Relaxed structures: Na6Al2As3P

In Na6Al2As3P, every Al atom was replaced by Ga or In. Each began in the structure of Na6Al2As3P, and the atoms and the lattice relaxed within its symmetry.

Na6Al2As3P (Cm), relaxed in r2SCAN+D4 (our DFT code):
{"group": "Cm", "cell": {"a": 15.089, "b": 6.1, "c": 6.798, "beta": 116.61}, "sites": [["Al", "4b", 0.0007, 0.2473, 0.5016], ["As", "2a", 0.1067, 0.5, 0.8094], ["As", "2a", 0.3941, 0.5, 0.6011], ["As", "2a", 0.3963, 0, 0.1942], ["Na", "2a", 0.1853, 0.5, 0.4864], ["Na", "2a", 0.19, 0, 0.8752], ["Na", "2a", 0.3074, 0, 0.5012], ["Na", "2a", 0.3152, 0.5, 0.116], ["Na", "4b", 0.0022, 0.2482, 0.0043], ["P", "2a", 0.0993, 0, 0.4047]]}

Na6Al2As3P (Cm), relaxed in LDA (SIESTA):
{"group": "Cm", "cell": {"a": 14.923, "b": 6.066, "c": 6.617, "beta": 116.18}, "sites": [["Al", "4b", 0.0007, 0.2473, 0.5017], ["As", "2a", 0.1087, 0.5, 0.8137], ["As", "2a", 0.3922, 0.5, 0.6018], ["As", "2a", 0.3943, 0, 0.19], ["Na", "2a", 0.1838, 0.5, 0.4769], ["Na", "2a", 0.1882, 0, 0.8812], ["Na", "2a", 0.3088, 0, 0.5105], ["Na", "2a", 0.317, 0.5, 0.1095], ["Na", "4b", 0.0022, 0.2483, 0.0042], ["P", "2a", 0.1011, 0, 0.4044]]}

Na6Ga2As3P (Cm), relaxed in PBEsol (our DFT code) (doubtful: two programs disagree under PBEsol):
{"group": "Cm", "cell": {"a": 14.962, "b": 6.287, "c": 6.809, "beta": 116.96}, "sites": [["As", "2a", 0.1064, 0.5, 0.8096], ["As", "2a", 0.3947, 0.5, 0.6028], ["As", "2a", 0.3972, 0, 0.1948], ["Ga", "4b", 0.0007, 0.2473, 0.5023], ["Na", "2a", 0.1834, 0.5, 0.4868], ["Na", "2a", 0.1886, 0, 0.8707], ["Na", "2a", 0.3077, 0, 0.4983], ["Na", "2a", 0.3177, 0.5, 0.1202], ["Na", "4b", 0.0025, 0.2482, 0.0046], ["P", "2a", 0.098, 0, 0.4031]]}

Na6Ga2As3P (Cm), relaxed in r2SCAN+D4 (our DFT code):
{"group": "Cm", "cell": {"a": 14.95, "b": 6.263, "c": 6.728, "beta": 116.64}, "sites": [["As", "2a", 0.1074, 0.5, 0.8117], ["As", "2a", 0.3937, 0.5, 0.6027], ["As", "2a", 0.396, 0, 0.1922], ["Ga", "4b", 0.0007, 0.2473, 0.5019], ["Na", "2a", 0.182, 0.5, 0.4793], ["Na", "2a", 0.1867, 0, 0.8756], ["Na", "2a", 0.3099, 0, 0.5073], ["Na", "2a", 0.319, 0.5, 0.1157], ["Na", "4b", 0.0023, 0.2483, 0.0042], ["P", "2a", 0.0992, 0, 0.403]]}

Na6Ga2As3P (Cm), relaxed in LDA (SIESTA) (doubtful: it relaxed to a cell whose proportions differ from the given one's by over 8%):
{"group": "Cm", "cell": {"a": 14.936, "b": 6.293, "c": 6.227, "beta": 114.61}, "sites": [["As", "2a", 0.1086, 0.5, 0.403], ["As", "2a", 0.1099, 0, 0.8202], ["As", "2a", 0.3885, 0, 0.594], ["Ga", "4b", 0.4992, 0.2529, 0.4996], ["Na", "2a", 0.1784, 0, 0.4381], ["Na", "2a", 0.1863, 0.5, 0.9223], ["Na", "2a", 0.3176, 0.5, 0.5446], ["Na", "2a", 0.3197, 0, 0.0801], ["Na", "4b", 0.498, 0.2512, 0.9995], ["P", "2a", 0.3966, 0.5, 0.1994]]}

Na6In2As3P (Cm), unstable to distortion according to a learned potential, relaxed in PBEsol (our DFT code):
{"group": "Cm", "cell": {"a": 15.595, "b": 6.543, "c": 6.543, "beta": 114.79}, "sites": [["As", "2a", 0.1147, 0.5, 0.3942], ["As", "2a", 0.3871, 0.5, 0.1626], ["As", "2a", 0.3885, 0, 0.6081], ["In", "4b", 0.0003, 0.249, 0.4976], ["Na", "2a", 0.1838, 0.5, 0.9023], ["Na", "2a", 0.1869, 0, 0.4846], ["Na", "2a", 0.3081, 0, 0.0978], ["Na", "2a", 0.3181, 0.5, 0.5394], ["Na", "4b", 0.0026, 0.2481, 0.9997], ["P", "2a", 0.1068, 0, 0.8164]]}

Na6In2As3P (Cm), unstable to distortion according to a learned potential, relaxed in r2SCAN+D4 (our DFT code):
{"group": "Cm", "cell": {"a": 15.571, "b": 6.533, "c": 6.532, "beta": 114.8}, "sites": [["As", "2a", 0.1118, 0.5, 0.3909], ["As", "2a", 0.1131, 0, 0.8388], ["As", "2a", 0.3851, 0, 0.6071], ["In", "4b", 0.4997, 0.251, 0.5021], ["Na", "2a", 0.1817, 0, 0.4588], ["Na", "2a", 0.191, 0.5, 0.9036], ["Na", "2a", 0.3136, 0.5, 0.5186], ["Na", "2a", 0.3165, 0, 0.0961], ["Na", "4b", 0.4976, 0.2519, 0.0003], ["P", "2a", 0.3927, 0.5, 0.1813]]}

Na6In2As3P (Cm), unstable to distortion according to a learned potential, relaxed in LDA (SIESTA):
{"group": "Cm", "cell": {"a": 15.398, "b": 6.521, "c": 6.24, "beta": 113.85}, "sites": [["As", "2a", 0.1147, 0.5, 0.3904], ["As", "2a", 0.1153, 0, 0.8429], ["As", "2a", 0.3826, 0, 0.6067], ["In", "4b", 0.4995, 0.2511, 0.5005], ["Na", "2a", 0.1797, 0, 0.4366], ["Na", "2a", 0.1877, 0.5, 0.9235], ["Na", "2a", 0.3172, 0.5, 0.5469], ["Na", "2a", 0.3182, 0, 0.0771], ["Na", "4b", 0.4978, 0.2515, 0.9999], ["P", "2a", 0.3899, 0.5, 0.1753]]}

Na6Ga2As3P (Cm), held on the lattice of Na6Al2As3P, relaxed in r2SCAN (our DFT code):
{"group": "Cm", "cell": {"a": 15.127, "b": 6.121, "c": 6.861, "beta": 116.81}, "sites": [["As", "2a", 0.1072, 0.5, 0.8114], ["As", "2a", 0.3938, 0.5, 0.6024], ["As", "2a", 0.396, 0, 0.1922], ["Ga", "4b", 0.0007, 0.2475, 0.5016], ["Na", "2a", 0.184, 0.5, 0.4913], ["Na", "2a", 0.1888, 0, 0.8681], ["Na", "2a", 0.3082, 0, 0.4958], ["Na", "2a", 0.3166, 0.5, 0.124], ["Na", "4b", 0.0022, 0.2482, 0.0042], ["P", "2a", 0.0995, 0, 0.4032]]}

Na6Ga2As3P (Cm), held on the lattice of Na6Al2As3P, relaxed in PBEsol (our DFT code):
{"group": "Cm", "cell": {"a": 15.119, "b": 6.121, "c": 6.822, "beta": 116.67}, "sites": [["As", "2a", 0.1077, 0.5, 0.8119], ["As", "2a", 0.3935, 0.5, 0.6024], ["As", "2a", 0.3957, 0, 0.1921], ["Ga", "4b", 0.0007, 0.2475, 0.502], ["Na", "2a", 0.1839, 0.5, 0.4884], ["Na", "2a", 0.1889, 0, 0.87], ["Na", "2a", 0.3076, 0, 0.4973], ["Na", "2a", 0.3168, 0.5, 0.1212], ["Na", "4b", 0.0024, 0.2482, 0.0046], ["P", "2a", 0.0996, 0, 0.4036]]}

Na6Ga2As3P (Cm), held on the lattice of Na6Al2As3P, relaxed in r2SCAN+D4 (our DFT code):
{"group": "Cm", "cell": {"a": 15.089, "b": 6.1, "c": 6.797, "beta": 116.61}, "sites": [["As", "2a", 0.1082, 0.5, 0.8133], ["As", "2a", 0.3929, 0.5, 0.6026], ["As", "2a", 0.3952, 0, 0.1906], ["Ga", "4b", 0.0007, 0.2475, 0.5018], ["Na", "2a", 0.1831, 0.5, 0.4859], ["Na", "2a", 0.188, 0, 0.8712], ["Na", "2a", 0.309, 0, 0.5007], ["Na", "2a", 0.3175, 0.5, 0.1205], ["Na", "4b", 0.0023, 0.2482, 0.0042], ["P", "2a", 0.1002, 0, 0.4032]]}

Na6Ga2As3P (Cm), held on the lattice of Na6Al2As3P, relaxed in LDA (SIESTA):
{"group": "Cm", "cell": {"a": 14.924, "b": 6.067, "c": 6.614, "beta": 116.17}, "sites": [["As", "2a", 0.1105, 0.5, 0.8182], ["As", "2a", 0.3908, 0.5, 0.6036], ["As", "2a", 0.3931, 0, 0.1859], ["Ga", "4b", 0.0007, 0.2475, 0.5021], ["Na", "2a", 0.1818, 0.5, 0.4768], ["Na", "2a", 0.1867, 0, 0.8772], ["Na", "2a", 0.3099, 0, 0.509], ["Na", "2a", 0.3193, 0.5, 0.1139], ["Na", "4b", 0.0023, 0.2484, 0.0041], ["P", "2a", 0.102, 0, 0.403]]}
